Relaxed structures: CdZn3S4

In CdZn3S4, every S atom was replaced by O, Se or Te. Each began in the structure of CdZn3S4, and the atoms and the lattice relaxed within its symmetry.

CdZn3S4 (P3m1), relaxed in r2SCAN:
{"group": "P3m1", "cell": {"a": 3.88, "c": 12.845}, "sites": [["Cd", "1a", 0, 0, 0.5044], ["S", "1a", 0, 0, 0.1817], ["S", "1a", 0, 0, 0.7012], ["S", "1b", "1/3", "2/3", 0.4207], ["S", "1c", "2/3", "1/3", 0.942], ["Zn", "1a", 0, 0, 0.0002], ["Zn", "1b", "1/3", "2/3", 0.2397], ["Zn", "1c", "2/3", "1/3", 0.7602]]}

CdZn3S4 (P3m1), relaxed in r2SCAN+D3(BJ):
{"group": "P3m1", "cell": {"a": 3.858, "c": 12.788}, "sites": [["Cd", "1a", 0, 0, 0.5048], ["S", "1a", 0, 0, 0.1816], ["S", "1a", 0, 0, 0.7013], ["S", "1b", "1/3", "2/3", 0.4204], ["S", "1c", "2/3", "1/3", 0.942], ["Zn", "1a", 0, 0, 0.0002], ["Zn", "1b", "1/3", "2/3", 0.2395], ["Zn", "1c", "2/3", "1/3", 0.7603]]}

CdZn3O4 (P3m1), relaxed in r2SCAN:
{"group": "P3m1", "cell": {"a": 3.29, "c": 10.92}, "sites": [["Cd", "1a", 0, 0, 0.5053], ["O", "1a", 0, 0, 0.1799], ["O", "1a", 0, 0, 0.707], ["O", "1b", "1/3", "2/3", 0.4142], ["O", "1c", "2/3", "1/3", 0.9432], ["Zn", "1a", 0, 0, 0.0001], ["Zn", "1b", "1/3", "2/3", 0.2366], ["Zn", "1c", "2/3", "1/3", 0.7637]]}

CdZn3O4 (P3m1), relaxed in r2SCAN+D3(BJ):
{"group": "P3m1", "cell": {"a": 3.278, "c": 10.892}, "sites": [["Cd", "1a", 0, 0, 0.5056], ["O", "1a", 0, 0, 0.1798], ["O", "1a", 0, 0, 0.7071], ["O", "1b", "1/3", "2/3", 0.414], ["O", "1c", "2/3", "1/3", 0.9432], ["Zn", "1a", 0, 0, 0.0001], ["Zn", "1b", "1/3", "2/3", 0.2364], ["Zn", "1c", "2/3", "1/3", 0.7638]]}

CdZn3Se4 (P3m1), relaxed in r2SCAN:
{"group": "P3m1", "cell": {"a": 4.073, "c": 13.467}, "sites": [["Cd", "1a", 0, 0, 0.5041], ["Se", "1a", 0, 0, 0.1822], ["Se", "1a", 0, 0, 0.7], ["Se", "1b", "1/3", "2/3", 0.4222], ["Se", "1c", "2/3", "1/3", 0.9417], ["Zn", "1a", 0, 0, 0.0002], ["Zn", "1b", "1/3", "2/3", 0.2404], ["Zn", "1c", "2/3", "1/3", 0.7592]]}

CdZn3Se4 (P3m1), relaxed in r2SCAN+D3(BJ):
{"group": "P3m1", "cell": {"a": 4.048, "c": 13.403}, "sites": [["Cd", "1a", 0, 0, 0.5045], ["Se", "1a", 0, 0, 0.1821], ["Se", "1a", 0, 0, 0.7001], ["Se", "1b", "1/3", "2/3", 0.4219], ["Se", "1c", "2/3", "1/3", 0.9417], ["Zn", "1a", 0, 0, 0.0002], ["Zn", "1b", "1/3", "2/3", 0.2403], ["Zn", "1c", "2/3", "1/3", 0.7593]]}

CdZn3Te4 (P3m1), relaxed in r2SCAN:
{"group": "P3m1", "cell": {"a": 4.386, "c": 14.488}, "sites": [["Cd", "1a", 0, 0, 0.5037], ["Te", "1a", 0, 0, 0.1829], ["Te", "1a", 0, 0, 0.6982], ["Te", "1b", "1/3", "2/3", 0.4245], ["Te", "1c", "2/3", "1/3", 0.9411], ["Zn", "1a", 0, 0, 0.0003], ["Zn", "1b", "1/3", "2/3", 0.2417], ["Zn", "1c", "2/3", "1/3", 0.7576]]}

CdZn3Te4 (P3m1), relaxed in r2SCAN+D3(BJ):
{"group": "P3m1", "cell": {"a": 4.357, "c": 14.408}, "sites": [["Cd", "1a", 0, 0, 0.5041], ["Te", "1a", 0, 0, 0.1828], ["Te", "1a", 0, 0, 0.6983], ["Te", "1b", "1/3", "2/3", 0.4242], ["Te", "1c", "2/3", "1/3", 0.9411], ["Zn", "1a", 0, 0, 0.0003], ["Zn", "1b", "1/3", "2/3", 0.2415], ["Zn", "1c", "2/3", "1/3", 0.7577]]}

CdZn3Se4 (P3m1), held on the lattice of CdZn3S4, relaxed in r2SCAN:
{"group": "P3m1", "cell": {"a": 3.88, "c": 12.845}, "sites": [["Cd", "1a", 0, 0, 0.5069], ["Se", "1a", 0, 0, 0.1818], ["Se", "1a", 0, 0, 0.7015], ["Se", "1b", "1/3", "2/3", 0.4202], ["Se", "1c", "2/3", "1/3", 0.9421], ["Zn", "1a", 0, 0, 0.9996], ["Zn", "1b", "1/3", "2/3", 0.2385], ["Zn", "1c", "2/3", "1/3", 0.7594]]}

CdZn3Se4 (P3m1), held on the lattice of CdZn3S4, relaxed in PBEsol:
{"group": "P3m1", "cell": {"a": 3.853, "c": 12.75}, "sites": [["Cd", "1a", 0, 0, 0.507], ["Se", "1a", 0, 0, 0.1819], ["Se", "1a", 0, 0, 0.7014], ["Se", "1b", "1/3", "2/3", 0.4205], ["Se", "1c", "2/3", "1/3", 0.9421], ["Zn", "1a", 0, 0, 0.9995], ["Zn", "1b", "1/3", "2/3", 0.2385], ["Zn", "1c", "2/3", "1/3", 0.759]]}

CdZn3Se4 (P3m1), held on the lattice of CdZn3S4, relaxed in r2SCAN+D3(BJ):
{"group": "P3m1", "cell": {"a": 3.858, "c": 12.788}, "sites": [["Cd", "1a", 0, 0, 0.5072], ["Se", "1a", 0, 0, 0.1817], ["Se", "1a", 0, 0, 0.7016], ["Se", "1b", "1/3", "2/3", 0.4199], ["Se", "1c", "2/3", "1/3", 0.9421], ["Zn", "1a", 0, 0, 0.9996], ["Zn", "1b", "1/3", "2/3", 0.2383], ["Zn", "1c", "2/3", "1/3", 0.7595]]}
